Relaxed structures: TiRuAgAl

In TiRuAgAl, every Ti atom was replaced by Nb, Ta or Pt. Each began in the structure of TiRuAgAl, and the atoms and the lattice relaxed within its symmetry.

TiRuAgAl (I-4m2), relaxed in PBE (VASP):
{"group": "I-4m2", "cell": {"a": 3.776, "c": 8.626}, "sites": [["Ag", "2c", 0, 0.5, 0.25], ["Al", "2d", 0, 0.5, 0.75], ["Ru", "2b", 0, 0, 0.5], ["Ti", "2a", 0, 0, 0]]}

NbRuAgAl (I-4m2), unstable to distortion according to a learned potential, relaxed in PBE (VASP):
{"group": "I-4m2", "cell": {"a": 3.833, "c": 8.728}, "sites": [["Ag", "2c", 0, 0.5, 0.25], ["Al", "2d", 0, 0.5, 0.75], ["Nb", "2a", 0, 0, 0], ["Ru", "2b", 0, 0, 0.5]]}

TaRuAgAl (I-4m2), unstable to distortion according to a learned potential, relaxed in PBE (VASP):
{"group": "I-4m2", "cell": {"a": 3.838, "c": 8.703}, "sites": [["Ag", "2c", 0, 0.5, 0.25], ["Al", "2d", 0, 0.5, 0.75], ["Ru", "2b", 0, 0, 0.5], ["Ta", "2a", 0, 0, 0]]}

PtRuAgAl (F-43m), relaxed in PBE (VASP):
{"group": "F-43m", "cell": {"a": 6.235}, "sites": [["Ag", "4d", 0.25, 0.25, 0.75], ["Al", "4c", 0.25, 0.25, 0.25], ["Pt", "4a", 0, 0, 0], ["Ru", "4b", 0, 0, 0.5]]}

PtRuAgAl (I-4m2), held on the lattice of TiRuAgAl, spin-polarized, relaxed in PBEsol (our DFT code):
{"group": "I-4m2", "cell": {"a": 3.734, "c": 8.51}, "sites": [["Ag", "2c", 0, 0.5, 0.25], ["Al", "2d", 0, 0.5, 0.75], ["Pt", "2a", 0, 0, 0], ["Ru", "2b", 0, 0, 0.5]]}

PtRuAgAl (I-4m2), held on the lattice of TiRuAgAl, spin-polarized, relaxed in PBE (VASP) (doubtful):
{"group": "I-4m2", "cell": {"a": 3.776, "c": 8.626}, "sites": [["Ag", "2c", 0, 0.5, 0.25], ["Al", "2d", 0, 0.5, 0.75], ["Pt", "2a", 0, 0, 0], ["Ru", "2b", 0, 0, 0.5]]}
